Cu2TlGaSe4 (I-42m)

Cu2TlGaSe4 was built from Cu2InGaSe4 (I-42m) by replacing In by Tl.

How was it computed?
We optimised the atoms and lattice with plane-wave r2SCAN in our DFT code, keeping the symmetry. For comparison we relaxed it with the hybrid HSE06 (our DFT code), PBEsol (our DFT code) and the machine-learned potential MACE-MPA-0+D3(BJ).

Computing times, on virtual CPUs of a shared AMD EPYC server
Method | k-points | One run
r2SCAN (our DFT code) | 7×7×7 | 1.9 min on 1 CPU
r2SCAN (GPAW) | 7×7×7 | not given
PBEsol (our DFT code) | 7×7×7 | 53 s on 1 CPU
MS2 (GPAW) | 7×7×7 | not given
HSE06 (our DFT code) | 3×3×3 | 83 s on 1 CPU
HSEsol (VASP) | 3×3×3 | not given
MACE-MPA-0+D3(BJ) | n/a | under 1 s on 1 CPU
One run is the wall time to compute the 8-atom cell from scratch, at fixed geometry with those k-points, plus any analysis of its bands, orbitals and charges, which differs between methods. Semilocal runs correct the energies, forces and stresses of HSE06 (our DFT code) and HSEsol (VASP) for a coarse k-mesh, and a single run's time leaves them out.

Spin-orbit coupling is left out of the properties listed below, though the crystal holds Tl. The HSE06 k-mesh is coarse, which can put its gap about 0.1 eV off.

Where are the atoms?
The crystal is tetragonal, I-42m (No. 121), with a = 5.792 Å, c = 11.291 Å. Its sites are Cu 4d (0, 1/2, 1/4); Ga 2b (0, 0, 1/2); Se 8i (0.271, 0.271, 0.1379); Tl 2a (0, 0, 0). Tl has 4 Se at 2.71 Å; Ga has 4 Se at 2.44 Å; Cu has 4 Se at 2.41 Å.

What is known of its stability?
At 0 K, r2SCAN finds no imaginary vibration at the zone centre.

What does the calculation predict?
Property | r2SCAN | HSE06 | PBEsol | MACE-MPA-0+D3(BJ)
Band gap (eV) | 0.00 | 0.29 | 0.00 | n/a
Formation energy (eV/atom) | −0.433 | −0.476 | −0.325 | −0.330
Volume per atom (Å³) | 23.68 | 23.83 | 23.22 | 23.50
Bulk modulus (GPa) | n/a | n/a | 63 | 59
Shear modulus (GPa) | n/a | n/a | 23 | 18
Debye temperature from elasticity (K) | n/a | n/a | 222 | 197
Highest TO phonon at Γ (cm⁻¹) | 251 | n/a | 249 | 228

It has no band gap in r2SCAN.